Relaxed structures: Ge

Films of Ge with (111) faces were cut to different thicknesses. Hydrogen caps every broken bond. The in-plane lattice was held at the bulk's, and all atoms relaxed.

The (111) surface of Ge (Fd-3m), 6.6 Å film, hydrogen-capped, relaxed in PBE (GPAW):
6
Lattice="4.0771 0 0 -2.0385 3.5308 0 0 0 20.2753" pbc="T T F"
H 0 0 6.545
Ge 0 0 8.116
Ge 2.039 1.177 8.901
Ge 2.039 1.177 11.375
Ge 0 2.354 12.159
H 0 2.354 13.73
